Relaxed structures: Ba2MgZn3Ga4

One point defect at a time was put into Ba2MgZn3Ga4: Zn vacancy (5-fold site); Ga vacancy (site 1 of 3); Ba interstitial. The perfect cell has 30 atoms. Its lattice was held, and the atoms relaxed.

Ba2MgZn3Ga4 (P-4m2), relaxed in r2SCAN:
{"group": "P-4m2", "cell": {"a": 4.501, "c": 11.283}, "sites": [["Ba", "2g", 0, 0.5, 0.7424], ["Ga", "1c", 0.5, 0.5, 0.5], ["Ga", "1d", 0, 0, 0.5], ["Ga", "2g", 0, 0.5, 0.137], ["Mg", "1a", 0, 0, 0], ["Zn", "1b", 0.5, 0.5, 0], ["Zn", "2g", 0, 0.5, 0.3754]]}

Ba2MgZn3Ga4 (P-4m2), relaxed in PBEsol:
{"group": "P-4m2", "cell": {"a": 4.455, "c": 11.145}, "sites": [["Ba", "2g", 0, 0.5, 0.7419], ["Ga", "1c", 0.5, 0.5, 0.5], ["Ga", "1d", 0, 0, 0.5], ["Ga", "2g", 0, 0.5, 0.1393], ["Mg", "1a", 0, 0, 0], ["Zn", "1b", 0.5, 0.5, 0], ["Zn", "2g", 0, 0.5, 0.3745]]}

A neutral Zn vacancy (5-fold site) in Ba2MgZn3Ga4 (P-4m2), 30-atom cell, relaxed in r2SCAN:
29
Lattice="-4.5011 -4.5011 0 -9.0022 4.5011 0 0 0 -11.283" pbc="T T T"
Mg -4.59 -4.249 -11.252
Mg -8.913 -0.252 -11.252
Zn -2.401 -2.197 -11.245
Zn -6.602 2.197 -11.245
Ga -11.253 0 -9.867
Ga -6.721 0.022 -9.7
Ga -2.282 -0.022 -9.7
Ba -9.002 2.251 -8.465
Ba -4.566 -2.201 -8.307
Ba -4.436 2.201 -8.307
Zn -11.253 0 -7.244
Zn -2.188 -0.069 -6.957
Zn -6.814 0.069 -6.957
Ga -9.146 0.08 -5.676
Ga -11.171 2.1 -5.68
Ga -6.833 2.401 -5.68
Ga -8.859 4.421 -5.676
Ga -6.752 -2.251 -5.627
Ga -4.501 0 -5.632
Zn -4.46 -2.297 -4.288
Zn -9.043 -2.204 -4.288
Ba -2.164 -0.097 -3.01
Ba -6.839 0.097 -3.01
Ba -11.253 0 -2.792
Ga -4.547 -2.178 -1.677
Ga -4.455 2.178 -1.677
Ga -9.002 2.251 -0.985
Zn -6.752 -2.251 -0.06
Mg -4.501 0 -0.043

A neutral Zn vacancy (5-fold site) in Ba2MgZn3Ga4 (P-4m2), 30-atom cell, relaxed in PBEsol:
29
Lattice="-4.455 -4.455 0 -8.9102 4.4552 0 0 0 -11.145" pbc="T T T"
Mg -4.54 -4.219 -11.114
Zn -2.363 -2.174 -11.109
Mg -8.825 -0.236 -11.114
Zn -6.547 2.174 -11.109
Ga -11.138 0 -9.713
Ga -6.648 0.016 -9.552
Ga -2.262 -0.016 -9.552
Ba -8.91 2.228 -8.376
Ba -4.51 -2.187 -8.194
Ba -4.4 2.187 -8.194
Zn -11.138 0 -7.119
Zn -2.179 -0.053 -6.903
Zn -6.731 0.053 -6.903
Ga -6.683 -2.227 -5.564
Ga -4.455 0 -5.566
Ga -9.011 0.12 -5.592
Ga -11.015 2.122 -5.595
Ga -6.805 2.333 -5.595
Ga -8.81 4.335 -5.592
Zn -4.402 -2.285 -4.25
Zn -8.963 -2.17 -4.25
Ba -2.146 -0.088 -2.968
Ba -6.764 0.088 -2.968
Ba -11.138 0 -2.773
Ga -4.502 -2.152 -1.677
Ga -4.408 2.152 -1.677
Ga -8.91 2.228 -1.053
Zn -6.683 -2.227 -0.044
Mg -4.455 0 -0.033

A neutral Ga vacancy (site 1 of 3) in Ba2MgZn3Ga4 (P-4m2), 30-atom cell, relaxed in r2SCAN:
{"group": "C222", "cell": {"a": 6.366, "b": 19.097, "c": 11.283}, "sites": [["Ba", "4k", 0.25, 0.25, 0.2461], ["Ba", "8l", 0.2424, 0.0807, 0.7313], ["Ga", "2c", 0, 0.5, 0.5], ["Ga", "4h", 0, 0.1723, 0.5], ["Ga", "4h", 0, 0.3188, 0.5], ["Ga", "4k", 0.25, 0.25, 0.8711], ["Ga", "8l", 0.2438, 0.4173, 0.1418], ["Mg", "2b", 0, 0.5, 0], ["Mg", "4g", 0, 0.1602, 0], ["Zn", "2a", 0, 0, 0], ["Zn", "4g", 0, 0.3378, 0], ["Zn", "4k", 0.25, 0.25, 0.6369], ["Zn", "8l", 0.2336, 0.4104, 0.3863]]}

A neutral Ga vacancy (site 1 of 3) in Ba2MgZn3Ga4 (P-4m2), 30-atom cell, relaxed in PBEsol:
{"group": "C222", "cell": {"a": 6.3, "b": 18.902, "c": 11.145}, "sites": [["Ba", "4k", 0.25, 0.25, 0.246], ["Ba", "8l", 0.2423, 0.0809, 0.7302], ["Ga", "2c", 0, 0.5, 0.5], ["Ga", "4h", 0, 0.1721, 0.5], ["Ga", "4h", 0, 0.3199, 0.5], ["Ga", "4k", 0.25, 0.25, 0.8707], ["Ga", "8l", 0.243, 0.4176, 0.1454], ["Mg", "2b", 0, 0.5, 0], ["Mg", "4g", 0, 0.159, 0], ["Zn", "2a", 0, 0, 0], ["Zn", "4g", 0, 0.3382, 0], ["Zn", "4k", 0.25, 0.25, 0.6379], ["Zn", "8l", 0.2361, 0.4109, 0.3853]]}

A neutral Ba interstitial in Ba2MgZn3Ga4 (P-4m2), 30-atom cell, relaxed in r2SCAN:
31
Lattice="-4.5011 -4.5011 0 -9.0022 4.5011 0 0 0 -11.283" pbc="T T T"
Zn -2.514 -2.254 -11.198
Zn -6.488 -2.247 -11.198
Mg -9.002 0 -11.21
Zn -6.752 2.251 -10.095
Ga -2.251 0 -9.782
Ga -6.695 -0.111 -9.658
Ga -11.31 0.111 -9.658
Ba -4.501 -2.251 -8.352
Ba -8.857 -2.221 -8.3
Ba -9.147 2.221 -8.3
Zn -2.251 0 -7.244
Zn -11.3 -0.027 -7.057
Zn -6.705 0.027 -7.057
Ga -6.778 -2.425 -5.759
Ga -2.224 -2.076 -5.759
Ga -4.367 0.041 -5.764
Ga -0.134 -0.041 -5.764
Ga -9.002 0 -5.742
Ga -6.752 2.251 -5.634
Zn -4.501 -2.251 -4.474
Zn -4.504 2.239 -4.278
Zn -8.999 2.262 -4.278
Ba -6.672 -0.255 -3.426
Ba -11.332 0.255 -3.426
Ba -2.251 0 -3
Ga -4.501 -2.251 -1.689
Ga -8.337 -2.182 -1.58
Ga -9.667 2.182 -1.58
Ba -6.752 2.251 -1.582
Mg -4.478 0.022 -0.018
Mg -0.023 -0.022 -0.018

A neutral Ba interstitial in Ba2MgZn3Ga4 (P-4m2), 30-atom cell, relaxed in PBEsol:
31
Lattice="-4.455 -4.455 0 -8.9102 4.4552 0 0 0 -11.145" pbc="T T T"
Zn -6.416 -2.237 -11.062
Zn -2.494 -2.218 -11.062
Mg -8.91 0 -11.074
Zn -6.683 2.228 -9.919
Ga -2.228 0 -9.639
Ga -6.619 -0.136 -9.529
Ga -11.201 0.136 -9.529
Ba -8.759 -2.203 -8.18
Ba -4.455 -2.228 -8.239
Ba -9.061 2.204 -8.18
Zn -2.228 0 -7.133
Zn -11.185 -0.028 -6.982
Zn -6.636 0.028 -6.982
Ga -6.701 -2.367 -5.683
Ga -2.209 -2.088 -5.683
Ga -8.91 0 -5.676
Ga -4.34 0.034 -5.687
Ga -0.116 -0.034 -5.687
Ga -6.683 2.228 -5.586
Zn -4.455 -2.228 -4.386
Zn -8.905 2.232 -4.211
Zn -4.461 2.223 -4.211
Ba -6.606 -0.21 -3.389
Ba -11.214 0.21 -3.389
Ba -2.228 0 -2.994
Ga -4.455 -2.228 -1.711
Ga -8.235 -2.148 -1.614
Ga -9.585 2.148 -1.614
Ba -6.683 2.228 -1.527
Mg -4.433 0.035 -0.042
Mg -8.933 4.421 -0.042
